Relaxed structures: Rb4SSe

One point defect at a time was put into Rb4SSe: S vacancy; Se-on-S antisite. The perfect cell has 24 atoms. Its lattice was held, and the atoms relaxed.

Rb4SSe (R-3m), relaxed in LDA (CP2K):
{"group": "R-3m", "cell": {"a": 5.436, "c": 26.636}, "sites": [["Rb", "6c", 0, 0, 0.1275], ["Rb", "6c", 0, 0, 0.3776], ["S", "3b", 0, 0, 0.5], ["Se", "3a", 0, 0, 0]]}

A neutral S vacancy in Rb4SSe (R-3m), 24-atom cell, relaxed in HSE06 (our DFT code):
{"group": "R-3m", "cell": {"a": 11.207, "c": 27.447}, "sites": [["Rb", "6c", 0, 0, 0.1255], ["Rb", "6c", 0, 0, 0.3741], ["Rb", "18h", 0.0024, 0.5012, 0.6231], ["Rb", "18h", 0.015, 0.5075, 0.8741], ["S", "9d", 0, 0.5, 0.5], ["Se", "3a", 0, 0, 0], ["Se", "9e", 0, 0.5, 0]]}

A neutral S vacancy in Rb4SSe (R-3m), 24-atom cell, relaxed in PBEsol (our DFT code):
{"group": "R-3m", "cell": {"a": 11.048, "c": 27.062}, "sites": [["Rb", "6c", 0, 0, 0.1258], ["Rb", "6c", 0, 0, 0.3745], ["Rb", "18h", 0.0024, 0.5012, 0.1231], ["Rb", "18h", 0.0153, 0.5076, 0.3742], ["S", "9e", 0, 0.5, 0], ["Se", "3b", 0, 0, 0.5], ["Se", "9d", 0, 0.5, 0.5]]}

A neutral S vacancy in Rb4SSe (R-3m), 24-atom cell, relaxed in r2SCAN (our DFT code):
{"group": "R-3m", "cell": {"a": 11.186, "c": 27.402}, "sites": [["Rb", "6c", 0, 0, 0.1259], ["Rb", "6c", 0, 0, 0.3744], ["Rb", "18h", 0.0024, 0.5012, 0.123], ["Rb", "18h", 0.0154, 0.5077, 0.3742], ["S", "9e", 0, 0.5, 0], ["Se", "3b", 0, 0, 0.5], ["Se", "9d", 0, 0.5, 0.5]]}

A neutral S vacancy in Rb4SSe (R-3m), 24-atom cell, relaxed in LDA (CP2K):
{"group": "R-3m", "cell": {"a": 10.871, "c": 26.636}, "sites": [["Rb", "6c", 0, 0, 0.1252], ["Rb", "6c", 0, 0, 0.3742], ["Rb", "18h", 0.0022, 0.5011, 0.1229], ["Rb", "18h", 0.0146, 0.5073, 0.374], ["S", "9e", 0, 0.5, 0], ["Se", "3b", 0, 0, 0.5], ["Se", "9d", 0, 0.5, 0.5]]}

A neutral Se-on-S antisite in Rb4SSe (R-3m), 24-atom cell, relaxed in HSE06 (our DFT code):
{"group": "R-3m", "cell": {"a": 11.207, "c": 27.447}, "sites": [["Rb", "6c", 0, 0, 0.1269], ["Rb", "6c", 0, 0, 0.3753], ["Rb", "18h", 0.0008, 0.5004, 0.6227], ["Rb", "18h", 0.0053, 0.5027, 0.8733], ["S", "9d", 0, 0.5, 0.5], ["Se", "3a", 0, 0, 0], ["Se", "3b", 0, 0, 0.5], ["Se", "9e", 0, 0.5, 0]]}

A neutral Se-on-S antisite in Rb4SSe (R-3m), 24-atom cell, relaxed in PBEsol (our DFT code):
{"group": "R-3m", "cell": {"a": 11.048, "c": 27.062}, "sites": [["Rb", "6c", 0, 0, 0.1247], ["Rb", "6c", 0, 0, 0.3731], ["Rb", "18h", 0.0008, 0.5004, 0.1226], ["Rb", "18h", 0.0054, 0.5027, 0.3733], ["S", "9e", 0, 0.5, 0], ["Se", "3a", 0, 0, 0], ["Se", "3b", 0, 0, 0.5], ["Se", "9d", 0, 0.5, 0.5]]}

A neutral Se-on-S antisite in Rb4SSe (R-3m), 24-atom cell, relaxed in r2SCAN (our DFT code):
{"group": "R-3m", "cell": {"a": 11.186, "c": 27.402}, "sites": [["Rb", "6c", 0, 0, 0.1247], ["Rb", "6c", 0, 0, 0.3731], ["Rb", "18h", 0.0008, 0.5004, 0.1226], ["Rb", "18h", 0.0055, 0.5027, 0.3733], ["S", "9e", 0, 0.5, 0], ["Se", "3a", 0, 0, 0], ["Se", "3b", 0, 0, 0.5], ["Se", "9d", 0, 0.5, 0.5]]}

A neutral Se-on-S antisite in Rb4SSe (R-3m), 24-atom cell, relaxed in LDA (CP2K):
{"group": "R-3m", "cell": {"a": 10.871, "c": 26.636}, "sites": [["Rb", "6c", 0, 0, 0.1247], ["Rb", "6c", 0, 0, 0.373], ["Rb", "18h", 0.0009, 0.5004, 0.1225], ["Rb", "18h", 0.0057, 0.5029, 0.3732], ["S", "9e", 0, 0.5, 0], ["Se", "3a", 0, 0, 0], ["Se", "3b", 0, 0, 0.5], ["Se", "9d", 0, 0.5, 0.5]]}
